Relaxed structures from a DFT study of As on O's site in Ga2O3 (C2/m)

They can include metastable forms and reference structures, such as a clean host or a free molecule. Learned potentials proposed many of the starting structures, and made any amorphous part.

A periodic cell (AsGa32O47, atomic moments summing to 0.7 μB), relaxed in r2SCAN:
80
Lattice="7.5168 1.5199 -5.6385 -6.1282 7.5993 -0.0024 4.7396 7.5993 5.6432" pbc="T T T"
O 3.446 6.025 -5.308
Ga 5.234 3.118 -4.622
Ga 5.345 6.075 -4.602
O 7.053 3.209 -4.215
O 0.938 7.428 -4.221
Ga 2.15 6.08 -3.98
Ga 1.363 9.118 -3.604
O 5.249 1.518 -3.419
O 4.844 4.604 -3.426
O 5.098 7.555 -3.405
O 2.63 3.05 -2.232
O 2.582 6.102 -2.194
O 8.713 7.588 -2.201
O 2.601 12.128 -2.222
O 2.429 9.122 -2.094
Ga 5.425 4.574 -1.69
Ga -0.652 6.068 -1.719
Ga 5.46 7.588 -1.625
Ga -0.713 9.129 -1.569
Ga 5.438 10.638 -1.642
O 0.335 4.549 -1.428
O 6.454 6.063 -1.358
O 0.299 7.598 -1.374
O 6.448 9.121 -1.371
O 0.295 10.661 -1.377
O 6.428 12.163 -1.362
Ga 2.168 1.579 -1.123
Ga 2.238 4.577 -1.05
Ga 8.35 6.047 -1.094
Ga 8.347 9.107 -1.051
Ga 2.213 7.589 -0.984
Ga 2.209 10.659 -0.997
O 4.122 4.583 -0.356
O -1.946 6.027 -0.384
O 4.08 13.652 -0.38
O 4.11 7.611 -0.344
O 10.221 9.112 -0.344
O -2.003 9.151 -0.315
O 4.105 10.634 -0.35
O 2.066 3.153 0.347
O 2.057 6.092 0.349
O 8.163 7.613 0.344
O 2.039 12.16 0.32
O 2.051 9.128 0.405
O 8.155 10.604 0.377
As -4.36 7.631 0.585
Ga 3.935 6.08 1.049
Ga -2.192 10.651 1.04
Ga 3.935 12.156 1.031
Ga 3.85 15.118 1.014
Ga -2.037 7.56 1.091
Ga 3.918 9.12 1.071
O -0.263 4.551 1.368
O 5.837 6.08 1.37
O -0.198 7.604 1.381
O 5.822 9.124 1.358
O -0.277 10.641 1.374
O 5.838 12.166 1.383
Ga 0.745 3.032 1.643
Ga 6.813 7.604 1.635
Ga 0.715 12.163 1.621
Ga 0.742 6.051 1.665
Ga 0.741 9.147 1.705
Ga 6.802 10.645 1.665
O 3.581 4.564 2.206
O 3.549 7.587 2.2
O -2.487 9.13 2.216
O 3.525 10.665 2.175
O 3.457 13.629 2.2
O 1.191 12.121 3.391
O 1.284 15.219 3.353
O 1.19 9.126 3.472
Ga 3.988 10.684 3.947
Ga 4.031 7.608 3.977
Ga -2.074 12.167 3.976
O 4.977 9.173 4.111
O -1.068 13.688 4.216
Ga 0.93 13.632 4.475
Ga 0.801 10.646 4.602
O 2.683 10.663 5.271

A periodic cell (AsGa32O47, charge +2, atomic moments summing to 0.7 μB), relaxed in r2SCAN:
80
Lattice="7.5168 1.5199 -5.6385 -6.1282 7.5993 -0.0024 4.7396 7.5993 5.6432" pbc="T T T"
O 3.43 6.098 -5.346
Ga 5.285 3.032 -4.644
Ga 5.333 6.009 -4.642
O 7.19 3.078 -4.307
O 1.062 7.569 -4.347
Ga 2.102 6.084 -4.025
Ga 1.9 9.117 -3.912
As 4.251 9.124 -3.865
O 5.023 1.51 -3.478
O 4.908 4.538 -3.475
O 4.749 7.315 -3.304
O 2.598 3.147 -2.312
O 2.335 6.155 -2.198
O 8.727 7.585 -2.155
O 2.508 12.147 -2.222
O 1.8 9.084 -2.06
Ga -0.654 5.922 -1.832
Ga -0.38 9.229 -1.825
Ga 5.362 4.655 -1.712
Ga 5.425 7.614 -1.587
Ga 5.433 10.687 -1.612
O 0.303 4.466 -1.366
O 6.412 9.146 -1.395
O 6.445 12.181 -1.373
O 6.421 6.114 -1.345
Ga 2.295 1.67 -1.236
O 0.226 10.826 -1.213
Ga 2.189 4.598 -1.08
Ga 8.323 6.064 -1.051
O -0.005 7.513 -1.116
Ga 8.332 9.106 -1.037
Ga 2.132 10.698 -0.995
Ga 2.097 7.58 -0.916
O -2.03 5.911 -0.5
O -1.961 9.276 -0.539
O 4.043 4.65 -0.384
O 4.027 7.643 -0.363
O 10.239 9.109 -0.378
O 4.04 10.598 -0.384
O 4.082 13.654 -0.395
Ga -1.514 7.608 0.214
O 2.05 3.009 0.284
O 8.157 10.623 0.327
O 2.007 6.085 0.368
O 8.157 7.611 0.371
O 2.013 9.132 0.412
O 2.038 12.169 0.35
Ga 3.918 6.11 1.046
Ga -2.199 10.714 0.969
Ga 3.916 12.143 1.004
Ga 3.911 15.19 0.964
Ga 3.918 9.117 1.051
O 5.816 12.178 1.324
O -0.296 4.573 1.38
O 5.83 6.091 1.4
O 5.841 9.101 1.393
O -0.346 10.597 1.424
O -0.222 7.593 1.537
Ga 0.724 3.043 1.628
Ga 6.796 10.658 1.583
Ga 0.651 12.131 1.577
Ga 0.758 6.041 1.736
Ga 6.851 7.593 1.692
Ga 0.75 9.149 1.746
O 3.535 13.674 2.122
O 3.546 4.598 2.175
O 3.564 7.605 2.212
O 3.599 10.632 2.196
O -2.755 9.393 2.307
O 1.21 12.056 3.33
O 1.239 9.1 3.478
O 1.179 15.18 3.527
Ga -2.102 12.158 3.942
Ga 4.068 7.575 3.972
Ga 4.047 10.551 3.969
O 5.115 9.072 4.286
O -1.05 13.658 4.261
Ga 0.841 13.508 4.418
Ga 0.824 10.604 4.573
O 2.706 10.613 5.267

A periodic cell (AsGa32O47, charge +5), relaxed in r2SCAN:
80
Lattice="7.5168 1.5199 -5.6385 -6.1282 7.5993 -0.0024 4.7396 7.5993 5.6432" pbc="T T T"
O 3.497 6.086 -5.362
Ga 5.306 3.144 -4.571
Ga 5.364 6.083 -4.629
O 7.239 2.978 -4.283
O 1.143 7.686 -4.3
Ga 8.296 4.498 -3.969
Ga 2.251 6.188 -3.964
O 4.865 7.597 -3.527
O 5.195 1.515 -3.423
O 4.943 4.603 -3.432
Ga 1.115 9.132 -3.061
O 2.706 3.128 -2.27
O 2.608 6.166 -2.172
O 8.802 7.756 -2.178
O 2.594 12.133 -2.193
O 2.624 9.142 -2.072
Ga 5.495 4.56 -1.675
Ga -0.597 6.108 -1.667
Ga 5.305 7.522 -1.746
Ga 5.307 10.702 -1.716
O 6.239 9.111 -1.572
O 0.342 7.722 -1.497
Ga -0.919 9.111 -1.514
O 0.306 10.535 -1.501
O 0.353 4.575 -1.353
O 6.481 6.116 -1.423
O 6.489 12.11 -1.439
Ga 2.248 1.689 -1.205
Ga 2.265 4.628 -1.052
Ga 8.377 6.033 -1.045
Ga 2.286 7.619 -0.901
Ga 2.276 10.657 -0.928
Ga 7.867 9.091 -0.834
O 4.16 4.539 -0.351
O -2.002 6.14 -0.379
O 4.132 13.72 -0.372
O 4.161 7.587 -0.316
O -2.206 9.002 -0.269
O 10.7 9.081 -0.336
O 4.149 10.687 -0.292
O 2.051 3.066 0.31
O 8.215 10.581 0.34
O 2.08 12.16 0.344
O 2.087 6.09 0.381
O 8.194 7.649 0.37
O 2.102 9.135 0.454
Ga 4.03 6.048 1.015
Ga 4.048 9.15 1.037
Ga 3.912 15.097 1.041
Ga -2.245 10.677 1.098
Ga 4.002 12.161 1.098
Ga -2.084 7.592 1.152
O -0.227 7.565 1.329
O 5.969 9.162 1.285
O -0.311 10.579 1.322
O -0.264 4.51 1.419
O 5.913 6.047 1.39
O 5.92 12.295 1.352
Ga 0.725 6.016 1.634
Ga 6.828 10.75 1.649
Ga 0.714 12.091 1.59
Ga 6.809 7.591 1.724
Ga 0.709 9.107 1.657
O 3.765 7.597 2.14
O 3.596 4.598 2.246
O -2.651 9.114 2.156
O 3.705 10.626 2.232
O 3.564 13.672 2.228
O 1.285 11.996 3.336
Ga 2.667 7.577 3.502
O 1.285 8.915 3.472
O 1.255 15.225 3.479
Ga 4.111 10.634 4.006
Ga -1.989 12.174 4.002
O 5.108 9.063 4.267
O -0.932 13.703 4.283
Ga 1.034 13.518 4.367
Ga 0.851 10.614 4.61
O 2.741 10.594 5.279
As -1.083 15.148 5.433

A periodic cell (AsGa32O47, charge +4, atomic moments summing to 0.7 μB), relaxed in r2SCAN:
80
Lattice="7.5168 1.5199 -5.6385 -6.1282 7.5993 -0.0024 4.7396 7.5993 5.6432" pbc="T T T"
O 3.454 6.171 -5.351
Ga 5.224 3.091 -4.717
Ga 5.304 6.046 -4.625
O 7.077 2.999 -4.274
O 1.046 7.665 -4.31
Ga 8.121 4.505 -4.018
Ga 2.113 6.192 -4.031
As 3.387 9.726 -3.891
O 4.887 4.561 -3.483
O 5.039 7.603 -3.457
O 5.009 1.49 -3.4
Ga 0.842 9.092 -3.169
O 2.694 3.081 -2.254
O 2.619 9.178 -2.338
O 2.563 6.167 -2.233
O 8.741 7.543 -2.199
O 2.521 12.085 -2.241
Ga -0.607 6.103 -1.759
Ga 5.437 4.497 -1.741
Ga 5.488 7.539 -1.65
O 0.326 7.748 -1.538
Ga -1.034 9.102 -1.531
O 0.274 10.47 -1.534
Ga 5.531 10.622 -1.506
O 6.465 12.168 -1.454
O 0.349 4.577 -1.419
O 6.435 5.998 -1.398
O 6.474 9.075 -1.427
Ga 2.103 1.673 -1.189
Ga 2.261 4.613 -1.103
Ga 8.331 6.033 -1.082
Ga 8.359 9.085 -1.091
Ga 2.264 7.542 -0.941
Ga 2.223 10.698 -0.944
O 4.134 4.517 -0.39
O -2.001 6.123 -0.447
O 4.141 7.613 -0.364
O 10.197 9.104 -0.366
O 4.09 13.626 -0.393
O 4.12 10.629 -0.341
O -2.221 8.986 -0.188
O 2.019 3.029 0.333
O 2.109 6.048 0.329
O 8.156 7.578 0.337
O 2.085 9.122 0.263
O 8.143 10.646 0.291
O 2.03 12.136 0.331
Ga 3.889 15.114 0.911
Ga -1.835 7.4 0.977
Ga -2.224 10.706 1.031
Ga 3.989 6.092 1.057
Ga 3.997 9.117 1.064
Ga 3.956 12.162 1.057
O -0.298 4.555 1.329
O -0.064 7.558 1.28
O -0.315 10.564 1.28
O 5.874 12.232 1.346
O 5.864 6.089 1.4
O 5.888 9.15 1.416
Ga 0.815 9.135 1.649
Ga 6.849 10.711 1.627
Ga 0.659 12.121 1.59
Ga 0.829 5.974 1.677
Ga 6.863 7.611 1.676
O 3.573 4.56 2.194
O 3.58 7.605 2.198
O 3.577 10.639 2.178
O 3.531 13.683 2.168
O -2.583 9.004 2.304
O 1.224 12.089 3.333
O 1.222 9.101 3.411
O 1.148 15.244 3.526
Ga 4.023 10.684 3.945
Ga 4.043 7.592 3.987
Ga -2.071 12.169 3.969
O 5 9.146 4.307
O -1.05 13.684 4.265
Ga 0.863 13.56 4.416
Ga 0.834 10.622 4.533
O 2.691 10.677 5.247

A periodic cell (AsGa32O47, charge -1), relaxed in r2SCAN:
80
Lattice="7.5168 1.5199 -5.6385 -6.1282 7.5993 -0.0024 4.7396 7.5993 5.6432" pbc="T T T"
O 3.415 6.126 -5.313
Ga 5.309 3.071 -4.583
Ga 5.303 6.068 -4.614
O 1.086 7.586 -4.286
O 7.206 3.034 -4.219
Ga 8.219 4.557 -3.982
Ga 2.072 6.043 -4.02
Ga 2.083 9.107 -3.992
O 4.954 1.505 -3.469
O 4.889 7.567 -3.47
O 4.997 4.586 -3.414
O 8.879 7.451 -2.299
O 2.595 3.033 -2.242
O 2.547 6.07 -2.243
O 2.548 9.098 -2.216
O 2.562 12.14 -2.208
Ga 5.433 4.501 -1.654
Ga 5.346 7.487 -1.692
Ga -0.734 9.084 -1.694
Ga 5.345 10.772 -1.709
Ga -0.688 6.052 -1.645
O 6.427 12.269 -1.46
O 0.313 4.541 -1.384
O 6.426 5.998 -1.396
O 0.277 7.588 -1.354
Ga 8.705 9.126 -1.422
O 0.281 10.579 -1.37
Ga 2.214 1.529 -1.084
Ga 2.21 4.54 -1.092
Ga 2.179 7.579 -1.066
Ga 2.179 10.624 -1.052
Ga 8.321 6.054 -1.01
As 6.564 9.135 -0.774
O 4.077 4.553 -0.375
O -2.037 9.108 -0.363
O 10.274 9.123 -0.393
O 4.008 10.676 -0.351
O 4.118 13.648 -0.362
O -2.017 6.1 -0.342
O 4.001 7.536 -0.336
O 2.023 3.051 0.331
O 1.991 6.052 0.314
O -4.099 7.604 0.343
O 2.008 9.102 0.335
O 1.996 12.134 0.358
O 8.239 7.346 0.481
O 8.252 10.893 0.46
Ga 3.871 6.087 1.038
Ga -2.226 10.659 1.006
Ga 3.906 12.143 1.036
Ga -2.23 7.602 1.067
Ga 3.873 9.118 1.064
Ga 3.916 15.149 1.063
O 5.819 12.121 1.345
O -0.308 4.551 1.366
O 5.775 6.099 1.388
O -0.325 10.672 1.358
O -0.307 7.608 1.454
Ga 0.689 6.055 1.628
Ga 6.807 7.621 1.622
Ga 0.677 9.166 1.623
Ga 6.809 10.579 1.597
Ga 0.679 12.197 1.668
O 5.667 9.092 1.822
O 3.542 4.568 2.17
O 3.452 7.591 2.235
O -2.642 9.166 2.153
O 3.518 10.653 2.203
O 3.635 13.63 2.233
O 1.363 9.275 3.329
O 1.199 12.19 3.427
O 1.198 15.201 3.422
Ga 4.144 7.647 3.94
Ga -2.118 12.235 3.939
Ga 4.031 10.647 3.955
O -1.066 13.711 4.238
O 5.029 9.163 4.403
Ga 0.806 10.672 4.61
Ga 0.841 13.697 4.582
O 2.734 10.692 5.282

A periodic cell (AsGa32O47, charge +1), relaxed in r2SCAN:
80
Lattice="7.5168 1.5199 -5.6385 -6.1282 7.5993 -0.0024 4.7396 7.5993 5.6432" pbc="T T T"
O 3.421 6.068 -5.32
Ga 5.365 3.062 -4.567
Ga 5.306 6.053 -4.625
O 7.257 3.045 -4.27
O 1.118 7.59 -4.23
Ga 8.236 4.574 -3.965
Ga 2.115 6.067 -3.985
Ga 2.111 9.116 -3.954
O 4.972 1.504 -3.454
O 4.824 7.548 -3.483
O 4.938 4.557 -3.429
O 2.59 3.022 -2.227
O 2.575 6.078 -2.2
O 8.838 7.536 -2.222
O 2.543 9.11 -2.171
O 2.587 12.15 -2.192
Ga 5.401 4.479 -1.663
Ga 5.192 7.345 -1.715
Ga -0.739 9.078 -1.677
Ga 5.19 10.888 -1.722
Ga -0.707 6.053 -1.641
O 0.308 4.556 -1.378
O 6.404 5.979 -1.402
O 0.267 10.582 -1.379
O 6.409 12.253 -1.445
O 0.247 7.581 -1.287
Ga 8.698 9.132 -1.16
Ga 2.223 1.531 -1.029
Ga 2.193 4.559 -1.048
Ga 8.327 6.064 -1.019
Ga 2.134 7.584 -1.033
As 6.401 9.109 -0.982
Ga 2.135 10.644 -1.028
O 4.068 4.559 -0.359
O -2.037 6.095 -0.34
O 3.967 7.542 -0.311
O -2.041 9.107 -0.344
O 10.363 9.123 -0.338
O 3.97 10.685 -0.316
O 4.125 13.657 -0.33
O 2.017 3.061 0.325
O -4.111 7.601 0.331
O 1.979 6.076 0.369
O 8.266 7.488 0.4
O 1.957 9.105 0.371
O 8.273 10.731 0.375
O 1.996 12.162 0.371
O 5.992 9.117 0.948
Ga 3.807 9.123 1.024
Ga -2.232 10.673 1.017
Ga 3.882 6.089 1.061
Ga -2.255 7.596 1.057
Ga 3.917 12.158 1.062
Ga 3.973 15.153 1.08
O -0.318 4.559 1.404
O 5.811 6.098 1.373
O -0.34 10.646 1.378
O 5.857 12.143 1.356
Ga 6.922 7.53 1.649
O -0.386 7.595 1.638
Ga 6.94 10.697 1.648
Ga 0.68 6.064 1.688
Ga 0.646 9.136 1.685
Ga 0.665 12.163 1.67
O -2.697 9.169 2.149
O 3.54 4.585 2.196
O 3.621 7.641 2.213
O 3.648 10.613 2.193
O 3.591 13.649 2.236
O 1.314 9.195 3.399
O 1.214 12.17 3.422
O 1.171 15.226 3.416
Ga 4.161 7.633 3.964
Ga 4.044 10.65 3.98
Ga -2.109 12.243 3.967
O 5.102 9.163 4.19
O -1.048 13.7 4.261
Ga 0.809 10.661 4.592
Ga 0.84 13.676 4.588
O 2.745 10.661 5.292

A periodic cell (AsGa32O47, charge +3), relaxed in r2SCAN:
80
Lattice="7.5168 1.5199 -5.6385 -6.1282 7.5993 -0.0024 4.7396 7.5993 5.6432" pbc="T T T"
O 3.494 6.1 -5.233
Ga 5.428 6.013 -4.72
Ga 5.344 3.062 -4.581
O 7.233 3.079 -4.231
O 1.092 7.592 -4.148
Ga 2.104 6.085 -4.012
Ga 2.062 9.142 -3.928
O 4.949 1.521 -3.457
O 4.984 4.637 -3.402
O 5.132 7.834 -3.164
O 2.599 3.075 -2.246
O 2.765 6.176 -2.224
O 8.947 7.519 -2.199
O 2.571 9.11 -2.159
O 2.543 12.167 -2.178
As 6.376 8.777 -2.135
Ga 4.57 6.672 -1.793
Ga 5.211 10.754 -1.767
Ga 5.602 4.375 -1.658
Ga -0.733 9.038 -1.706
Ga -0.735 6.057 -1.639
O 0.326 4.589 -1.391
O 6.327 6.041 -1.397
O 6.355 12.165 -1.385
O 0.348 10.47 -1.334
O 0.244 7.558 -1.222
Ga 2.205 1.565 -1.107
Ga 2.219 4.551 -1.055
Ga 8.292 6.073 -1.013
Ga 8.626 9.037 -0.985
Ga 2.22 10.648 -1.005
Ga 2.118 7.692 -0.931
O 4.138 4.642 -0.447
O -2.044 9.134 -0.388
O -2.026 6.112 -0.253
O 4.051 7.61 -0.303
O 10.365 9.132 -0.297
O 4.051 10.67 -0.321
O 4.091 13.669 -0.3
O 2.043 3.103 0.292
O 2.037 6.105 0.321
O -4.157 7.571 0.348
O 8.198 7.612 0.332
O 8.204 10.629 0.344
O 2.018 9.116 0.428
O 1.997 12.178 0.367
Ga -2.347 7.722 0.92
Ga -2.207 10.722 0.996
Ga 3.95 6.143 1.11
Ga 3.957 9.146 1.066
Ga 3.913 12.181 1.07
Ga 3.958 15.16 1.085
O 5.885 9.139 1.21
O -0.251 4.585 1.397
O 5.844 6.108 1.414
O -0.317 10.66 1.388
O 5.841 12.182 1.422
Ga 6.851 7.623 1.648
Ga 6.846 10.654 1.63
Ga 0.77 3.043 1.664
Ga 0.845 6.018 1.706
O -0.393 7.588 1.747
Ga 0.716 9.194 1.707
Ga 0.697 12.188 1.706
O -2.763 9.242 2.07
O 3.556 4.6 2.176
O 3.58 7.653 2.243
O 3.551 10.65 2.208
O 3.515 13.682 2.249
O 1.182 15.204 3.437
O 1.08 9.055 3.491
O 1.182 12.127 3.483
Ga 4.142 7.611 3.986
Ga 4.068 10.659 3.957
Ga -2.146 12.189 3.975
O 5.077 9.159 4.239
O -1.088 13.654 4.3
Ga 0.751 10.618 4.626
Ga 0.796 13.67 4.591
O 2.731 10.628 5.271

A periodic cell (AsGa32O47, atomic moments summing to 0.6 μB), relaxed in r2SCAN:
80
Lattice="7.5168 1.5199 -5.6385 -6.1282 7.5993 -0.0024 4.7396 7.5993 5.6432" pbc="T T T"
O 3.412 6.057 -5.331
Ga 5.355 3.062 -4.572
Ga 5.308 6.05 -4.638
O 7.253 3.049 -4.243
O 1.122 7.591 -4.233
Ga 8.25 4.572 -3.965
Ga 2.123 6.067 -3.984
Ga 2.119 9.119 -3.961
O 4.975 1.511 -3.451
O 4.784 7.53 -3.521
O 4.941 4.559 -3.431
O 2.608 3.043 -2.224
O 2.586 6.083 -2.199
O 8.876 7.516 -2.228
O 2.552 9.113 -2.176
O 2.596 12.146 -2.186
Ga 5.406 4.47 -1.666
Ga 5.187 7.342 -1.741
Ga -0.73 9.075 -1.678
Ga 5.184 10.883 -1.745
Ga -0.702 6.056 -1.649
O 0.302 4.555 -1.378
O 6.403 5.97 -1.404
O 0.276 10.578 -1.372
O 6.395 12.261 -1.441
O 0.268 7.579 -1.331
As 6.443 9.12 -1.265
Ga 2.224 1.533 -1.058
Ga 2.197 4.557 -1.058
Ga 8.662 9.121 -1.124
Ga 8.319 6.073 -1.018
Ga 2.151 7.592 -1.022
Ga 2.151 10.636 -1.012
O 4.079 4.557 -0.359
O -2.031 6.083 -0.351
O -2.038 9.11 -0.358
O 3.984 7.532 -0.312
O 10.358 9.123 -0.332
O 3.987 10.7 -0.314
O 4.116 13.669 -0.326
O 2.017 3.07 0.317
O -4.112 7.6 0.319
O 1.986 6.064 0.36
O 8.251 7.527 0.395
O 1.999 9.108 0.371
O 8.252 10.704 0.382
O 1.991 12.175 0.367
Ga 3.898 9.126 1.042
Ga -2.223 10.665 1.001
Ga 3.885 6.087 1.062
Ga -2.254 7.594 1.056
Ga 3.917 12.163 1.063
Ga 3.968 15.165 1.08
O -0.313 4.559 1.413
O 5.809 6.097 1.381
O 5.846 9.12 1.359
O -0.326 10.634 1.379
O 5.85 12.153 1.373
O -0.345 7.598 1.48
Ga 6.868 7.588 1.638
Ga 6.876 10.649 1.641
Ga 0.692 6.069 1.694
Ga 0.685 9.13 1.687
Ga 0.664 12.167 1.674
O -2.737 9.179 2.113
O 3.549 4.57 2.189
O 3.56 7.619 2.223
O 3.584 10.641 2.201
O 3.584 13.662 2.23
O 1.347 9.202 3.401
O 1.202 12.161 3.427
O 1.189 15.207 3.42
Ga 4.148 7.64 3.954
Ga 4.028 10.651 3.97
Ga -2.123 12.251 3.964
O 5.079 9.168 4.243
O -1.057 13.705 4.255
Ga 0.793 10.64 4.594
Ga 0.839 13.676 4.58
O 2.738 10.654 5.297

A periodic cell (AsGa32O47, charge +2, atomic moments summing to 0.7 μB), relaxed in r2SCAN:
80
Lattice="7.5168 1.5199 -5.6385 -6.1282 7.5993 -0.0024 4.7396 7.5993 5.6432" pbc="T T T"
O 3.441 6.044 -5.324
Ga 5.345 6.048 -4.677
Ga 5.377 3.054 -4.583
O 7.271 3.043 -4.271
O 1.144 7.593 -4.18
Ga 8.248 4.573 -3.974
Ga 2.167 6.091 -3.973
Ga 2.138 9.131 -3.936
O 4.874 7.58 -3.552
O 4.969 1.507 -3.472
O 4.953 4.56 -3.441
O 2.61 3.044 -2.23
O 2.816 6.179 -2.184
O 8.801 7.534 -2.225
O 2.541 12.167 -2.187
O 2.58 9.119 -2.144
Ga 4.727 7.05 -1.858
Ga 5.457 4.456 -1.669
Ga -0.706 6.054 -1.668
Ga -0.753 9.072 -1.701
Ga 5.13 10.818 -1.741
O 0.37 4.594 -1.412
O 6.295 6.075 -1.437
O 0.282 10.555 -1.378
O 6.378 12.16 -1.421
O 0.253 7.579 -1.316
Ga 8.666 9.083 -1.114
Ga 2.23 1.539 -1.037
Ga 2.243 4.572 -1.032
Ga 8.288 6.079 -1.026
As 6.308 8.968 -0.956
Ga 2.137 10.665 -1.009
Ga 2.09 7.656 -0.942
O 4.101 4.583 -0.363
O -2.031 6.083 -0.375
O -2.035 9.119 -0.357
O 3.998 7.621 -0.268
O 10.368 9.117 -0.333
O 3.966 10.709 -0.288
O 4.122 13.663 -0.334
O 2.033 3.076 0.319
O -4.11 7.6 0.319
O 8.245 10.665 0.338
O 2.003 6.107 0.361
O 8.274 7.517 0.385
O 1.955 9.133 0.406
O 1.973 12.193 0.355
Ga -2.243 7.619 1.007
O 5.974 9.121 0.95
Ga -2.227 10.682 1.018
Ga 3.906 6.108 1.103
Ga 3.803 9.162 1.084
Ga 3.929 12.191 1.055
Ga 4.003 15.16 1.064
O -0.293 4.554 1.353
O 5.823 6.113 1.383
O -0.346 10.653 1.378
O 5.882 12.182 1.41
O -0.388 7.593 1.577
Ga 6.94 10.706 1.647
Ga 0.671 6.07 1.676
Ga 6.942 7.537 1.657
Ga 0.616 9.136 1.695
Ga 0.66 12.168 1.672
O -2.716 9.165 2.127
O 3.547 4.586 2.204
O 3.616 7.654 2.236
O 3.635 10.66 2.217
O 3.57 13.669 2.22
O 1.229 9.131 3.424
O 1.186 12.144 3.426
O 1.184 15.227 3.42
Ga 4.175 7.621 3.985
Ga 4.09 10.672 3.993
Ga -2.095 12.195 3.978
O 5.116 9.165 4.171
O -1.051 13.672 4.273
Ga 0.797 10.633 4.583
Ga 0.839 13.668 4.581
O 2.752 10.636 5.273

A periodic cell (AsGa32O47, charge +5), relaxed in r2SCAN:
80
Lattice="7.5168 1.5199 -5.6385 -6.1282 7.5993 -0.0024 4.7396 7.5993 5.6432" pbc="T T T"
O 3.466 6.075 -5.327
Ga 5.311 6.065 -4.666
Ga 5.383 3.005 -4.611
O 7.231 3.011 -4.286
O 1.113 7.55 -4.173
Ga 2.063 9.081 -4.018
Ga 2.232 6.105 -3.925
O 4.839 1.481 -3.547
O 4.808 4.504 -3.544
O 4.95 7.615 -3.5
O 8.684 7.47 -2.258
O 2.597 9.279 -2.177
Ga 3.863 10.678 -2.197
O 2.548 12.017 -2.204
O 2.747 3.078 -2.052
O 2.865 6.204 -2.146
Ga 5.224 4.466 -1.753
Ga 4.952 7.166 -1.782
Ga -0.874 8.986 -1.766
Ga -0.659 6.062 -1.683
O 0.076 10.549 -1.568
Ga 5.483 13.593 -1.592
O 6.319 5.962 -1.469
O 0.376 4.567 -1.396
O 0.329 7.61 -1.423
O 6.503 12.007 -1.302
Ga 8.698 8.963 -1.16
Ga 2.235 1.518 -0.961
Ga 8.246 6.046 -1.025
Ga 2.234 4.584 -0.918
Ga 2.169 7.61 -0.934
As 6.263 10.292 -0.804
Ga 1.663 10.617 -0.754
O -2 6.075 -0.387
O 4.463 10.666 -0.393
O 4.104 4.599 -0.273
O 4.087 7.713 -0.288
O -2.017 9.085 -0.321
O 10.369 9.101 -0.343
O 4.101 13.608 -0.341
O 8.173 7.61 0.234
O 7.941 10.603 0.258
O 2.026 12.131 0.323
O 2.07 3.036 0.432
O 2.057 6.096 0.389
O -4.082 7.6 0.367
O 2.03 9.147 0.391
Ga -2.163 7.58 0.984
Ga -2.127 10.65 1.034
Ga 3.97 15.14 1.036
Ga 3.947 9.098 1.137
Ga 4.012 12.21 1.098
Ga 3.96 6.061 1.162
O 5.949 9.262 1.183
O -0.198 10.658 1.265
O -0.34 4.529 1.354
O 5.879 6.166 1.358
O -0.292 7.575 1.399
O 5.929 12.198 1.487
Ga 0.642 3.036 1.602
Ga 0.655 6.038 1.62
Ga 6.911 7.673 1.632
Ga 0.645 9.096 1.715
Ga 0.687 12.228 1.683
Ga 6.959 10.725 1.895
O -2.393 9.105 2.202
O 3.619 10.659 2.161
O 3.518 13.679 2.207
O 3.668 4.501 2.273
O 3.605 7.604 2.263
O 1.224 12.151 3.411
O 1.193 15.248 3.419
O 1.158 9.037 3.469
Ga 4.229 7.574 3.996
Ga 4.095 10.65 3.957
O 5.128 9.155 4.193
O -1.031 13.6 4.305
Ga 0.933 10.684 4.563
Ga 0.871 13.687 4.56
O 2.738 10.562 5.256

A periodic cell (AsGa32O47, charge +4, atomic moments summing to 0.7 μB), relaxed in r2SCAN:
80
Lattice="7.5168 1.5199 -5.6385 -6.1282 7.5993 -0.0024 4.7396 7.5993 5.6432" pbc="T T T"
O 3.422 5.999 -5.301
Ga 5.367 3.01 -4.617
Ga 5.284 5.977 -4.625
O 7.261 2.988 -4.277
O 1.118 7.601 -4.191
Ga 8.27 4.484 -3.952
Ga 2.154 6.111 -3.938
Ga 2.15 9.099 -3.898
O 4.89 1.496 -3.541
O 4.876 4.473 -3.465
O 4.938 7.555 -3.495
O 8.722 7.412 -2.393
O 2.664 3.098 -2.159
O 2.819 6.2 -2.168
O 2.759 12.055 -2.182
O 2.663 9.121 -2.128
Ga 4.834 7.161 -1.764
Ga -0.756 9.083 -1.761
Ga 4.836 11.019 -1.806
Ga 5.391 4.455 -1.688
Ga -0.73 6.092 -1.718
O 0.293 10.573 -1.466
O 0.33 4.62 -1.392
O 6.322 6.052 -1.445
O 0.271 7.599 -1.393
O 6.284 12.124 -1.395
Ga 8.262 6.041 -1.088
Ga 2.297 1.574 -0.978
Ga 2.233 4.602 -1.017
Ga 2.116 7.644 -0.962
Ga 2.111 10.608 -0.952
As 7.23 9.124 -0.631
O -1.987 9.114 -0.363
O 10.38 9.111 -0.419
O 4.021 13.765 -0.357
O 4.096 4.613 -0.341
O -2.003 6.025 -0.348
O 4.052 7.63 -0.174
O 4.025 10.651 -0.24
O 2.003 6.106 0.348
O 7.957 7.693 0.302
O 7.939 10.541 0.319
O 1.972 12.204 0.321
O 2.066 3.075 0.372
O -4.088 7.59 0.373
O 1.983 9.115 0.396
Ga -2.217 7.566 1.006
Ga -2.207 10.696 1.008
Ga 3.99 15.197 1.014
Ga 3.88 6.075 1.118
Ga 3.869 9.158 1.132
Ga 3.877 12.205 1.093
O -0.347 4.401 1.346
O 5.857 9.131 1.344
O -0.339 10.723 1.281
O -0.35 7.554 1.448
Ga 0.552 5.96 1.5
O 5.769 6.119 1.466
Ga 0.514 9.161 1.532
O 5.797 12.251 1.459
Ga 0.67 12.202 1.676
Ga 6.803 7.574 1.807
Ga 6.729 10.726 1.813
O -2.546 9.112 2.12
O 3.55 4.574 2.238
O 3.584 10.675 2.248
O 3.443 13.739 2.176
O 3.461 7.625 2.464
O 1.166 9.244 3.263
O 1.176 12.135 3.434
O 1.186 15.212 3.52
Ga 1.86 7.576 3.613
Ga 4.031 10.705 4.03
Ga -2.098 12.224 4.006
Ga 4.445 7.652 4.156
O 5.175 9.268 4.225
O -0.988 13.626 4.344
Ga 0.72 10.637 4.548
Ga 0.899 13.632 4.638
O 2.636 10.519 5.265
